Relaxed structures: SnSiC2

In SnSiC2, every Sn atom was replaced by Ge or Pb. Each began in the structure of SnSiC2, and the atoms and the lattice relaxed within its symmetry.

GeSiC2 (R3m), relaxed in PBE (VASP):
{"group": "R3m", "cell": {"a": 3.176, "c": 15.571}, "sites": [["C", "3a", 0, 0, 0.0035], ["C", "3a", 0, 0, 0.4965], ["Ge", "3a", 0, 0, 0.6254], ["Si", "3a", 0, 0, 0.1246]]}

PbSiC2 (R3m), held on the lattice of SnSiC2, relaxed in PBE (VASP):
{"group": "R3m", "cell": {"a": 3.35, "c": 16.507}, "sites": [["C", "3a", 0, 0, 0.5121], ["C", "3a", 0, 0, 0.9858], ["Pb", "3a", 0, 0, 0.3758], ["Si", "3a", 0, 0, 0.8764]]}
